Relaxed structures: Zr3CrSe6

In Zr3CrSe6, one Zr atom in 9 (site 2 of 2) was replaced by Hf, W or Bi. All runs used one cell of 30 atoms, in which the atoms and the lattice relaxed.

Hf substituting for Zr (site 2 of 2) in Zr3CrSe6 (R-3), 1 in 9, spin-polarized, relaxed in r2SCAN:
30
Lattice="-3.2473 5.6244 0 3.2473 5.6244 0 0 0 -19.1433" pbc="T T T"
Cr 0 0 -19.133
Se 1.062 1.868 -17.584
Se -2.161 3.771 -17.584
Se 1.098 5.61 -17.584
Zr 0 7.499 -16.012
Zr 0 0 -15.887
Zr 0 3.75 -15.949
Se -1.061 5.632 -14.316
Se 2.148 7.513 -14.316
Se -1.086 9.352 -14.316
Cr 0 7.499 -12.761
Se 1.086 5.646 -11.205
Se -2.148 7.485 -11.205
Se 1.062 9.367 -11.205
Zr 0 0 -9.571
Zr 0 3.75 -9.634
Zr 0 7.499 -9.51
Se -1.063 1.882 -7.938
Se 2.148 3.763 -7.938
Se -1.086 5.603 -7.938
Cr 0 3.75 -6.383
Se 1.075 1.875 -4.815
Se -2.161 3.756 -4.815
Se 1.086 5.618 -4.815
Hf 0 0 -3.251
Zr 0 7.499 -3.197
Zr 0 3.75 -3.134
Se -1.118 5.639 -1.574
Se 2.17 7.461 -1.574
Se -1.051 9.398 -1.574

Hf substituting for Zr (site 2 of 2) in Zr3CrSe6 (R-3), 1 in 9, spin-polarized, relaxed in PBEsol:
30
Lattice="-3.1532 5.4614 0 3.1532 5.4614 0 0 0 -18.3249" pbc="T T T"
Cr 0 0 -18.317
Se 1.046 1.828 -16.948
Se -2.093 3.642 -16.948
Se 1.047 5.454 -16.948
Zr 0 0 -15.255
Zr 0 3.641 -15.268
Zr 0 7.282 -15.283
Se -1.048 1.828 -13.59
Se 2.094 3.64 -13.59
Se -1.046 5.455 -13.59
Cr 0 7.282 -12.215
Se 1.059 5.463 -10.838
Se -2.105 7.274 -10.838
Se 1.046 9.109 -10.838
Zr 0 0 -9.159
Zr 0 3.641 -9.174
Zr 0 7.282 -9.146
Se -1.047 1.815 -7.481
Se 2.105 3.648 -7.481
Se -1.058 5.46 -7.481
Cr 0 3.641 -6.105
Se 1.065 5.469 -4.727
Se -2.102 7.266 -4.727
Se 1.037 9.11 -4.727
Hf 0 0 -3.07
Zr 0 7.282 -3.062
Zr 0 3.641 -3.047
Se -1.063 5.469 -1.394
Se 2.101 7.268 -1.394
Se -1.038 9.108 -1.394

W substituting for Zr (site 2 of 2) in Zr3CrSe6 (R-3), 1 in 9, spin-polarized, relaxed in r2SCAN:
30
Lattice="-3.2246 5.5976 -0.0084 3.2309 5.6012 0.0068 -0.0439 0.0028 -19.081" pbc="T T T"
Se 1.02 1.859 -17.551
Se -2.185 3.753 -17.556
Se 1.056 5.586 -17.552
Zr -0.036 7.468 -15.971
Zr -0.04 3.733 -15.912
Zr 3.19 5.601 -15.849
Se 2.105 3.717 -14.264
Se -1.097 5.606 -14.273
Se 2.099 7.481 -14.265
Cr -0.044 7.467 -12.712
Se 1.039 1.854 -11.151
Se 1.034 5.619 -11.153
Se 1.011 9.329 -11.153
Zr -0.051 3.735 -9.57
Zr 3.177 5.604 -9.502
Zr -0.048 7.467 -9.455
Se 2.082 3.746 -7.866
Se -1.131 5.582 -7.875
Se 2.115 7.479 -7.865
Cr -0.061 3.744 -6.293
Se 1.041 1.839 -4.778
Se 1.093 5.606 -4.797
Se -2.187 3.822 -4.701
W 3.115 5.728 -3.171
Zr 0.06 7.426 -3.185
Zr 0.052 3.68 -3.109
Se -1.165 5.63 -1.627
Se -1.022 9.39 -1.587
Se 2.129 7.479 -1.496
Cr -3.218 5.598 -0.075

W substituting for Zr (site 2 of 2) in Zr3CrSe6 (R-3), 1 in 9, spin-polarized, relaxed in PBEsol:
30
Lattice="-3.1242 5.4336 -0.007 3.1327 5.4384 0.0094 -0.048 -0.0041 -18.3085" pbc="T T T"
Se -2.12 3.62 -16.941
Se 0.994 5.423 -16.935
Se -2.117 7.248 -16.945
Zr -0.042 3.616 -15.252
Zr -0.036 7.245 -15.255
Zr 3.086 5.435 -15.23
Se -1.078 1.812 -13.561
Se 2.031 3.625 -13.555
Se -1.082 5.422 -13.564
Cr -0.045 7.242 -12.184
Se 0.98 1.796 -10.813
Se 1.005 5.424 -10.812
Se 0.99 9.065 -10.812
Zr -0.054 3.615 -9.14
Zr 3.075 5.435 -9.112
Zr -0.048 7.238 -9.118
Se 2.036 3.618 -7.435
Se -1.104 5.429 -7.447
Se 2.028 7.241 -7.422
Cr -0.059 3.632 -6.044
Se 1.064 5.443 -4.732
Se -2.082 7.168 -4.745
Se -2.133 3.74 -4.574
W 2.956 5.699 -3.06
Zr 0.1 7.166 -3.051
Zr 0.072 3.49 -3.024
Se -1.155 5.444 -1.515
Se -0.962 9.152 -1.475
Se 2.054 7.303 -1.29
Cr -3.112 5.43 -0.044

Bi substituting for Zr (site 2 of 2) in Zr3CrSe6 (R-3), 1 in 9, spin-polarized, relaxed in r2SCAN:
30
Lattice="-3.3032 5.7213 0 3.3032 5.7213 0 0 0 -19.1549" pbc="T T T"
Cr 0 0 -19.108
Se 1.073 1.896 -17.548
Se -2.198 3.844 -17.548
Se 1.125 5.702 -17.548
Zr 0 7.628 -16.018
Zr 0 0 -15.863
Zr 0 3.814 -15.938
Se -1.073 5.737 -14.338
Se 2.174 7.645 -14.338
Se -1.101 9.503 -14.338
Cr 0 7.628 -12.78
Se 1.098 5.755 -11.22
Se -2.171 7.614 -11.22
Se 1.073 9.516 -11.22
Zr 0 3.814 -9.695
Zr 0 0 -9.623
Zr 0 7.628 -9.532
Se -1.067 1.915 -8.009
Se 2.179 3.84 -8.009
Se -1.112 5.688 -8.009
Cr 0 3.814 -6.481
Se 1.229 2.138 -4.811
Se -2.066 3.588 -4.811
Se 0.837 5.717 -4.811
Bi 0 0 -3.465
Zr 0 7.628 -3.068
Zr 0 3.814 -3.019
Se -1.077 5.737 -1.511
Se 2.177 7.641 -1.511
Se -1.1 9.507 -1.511

Bi substituting for Zr (site 2 of 2) in Zr3CrSe6 (R-3), 1 in 9, spin-polarized, relaxed in PBEsol:
30
Lattice="-3.2117 5.5628 0 3.2117 5.5628 0 0 0 -18.351" pbc="T T T"
Cr 0 0 -18.288
Se 1.06 1.859 -16.896
Se -2.132 3.716 -16.896
Se 1.072 5.551 -16.896
Zr 0 7.417 -15.275
Zr 0 0 -15.209
Zr 0 3.709 -15.245
Se -1.058 5.566 -13.601
Se 2.132 7.427 -13.601
Se -1.074 9.259 -13.601
Cr 0 7.417 -12.224
Se 1.075 5.58 -10.852
Se -2.129 7.405 -10.852
Se 1.054 9.267 -10.852
Zr 0 0 -9.214
Zr 0 3.709 -9.229
Zr 0 7.417 -9.177
Se -1.049 1.851 -7.557
Se 2.133 3.728 -7.557
Se -1.084 5.546 -7.557
Cr 0 3.709 -6.191
Se 0.835 5.587 -4.78
Se -2.003 7.609 -4.78
Se 1.168 9.055 -4.78
Bi 0 0 -3.261
Zr 0 3.709 -3.02
Zr 0 7.417 -2.985
Se -1.013 5.568 -1.356
Se 2.108 7.464 -1.356
Se -1.095 9.219 -1.356
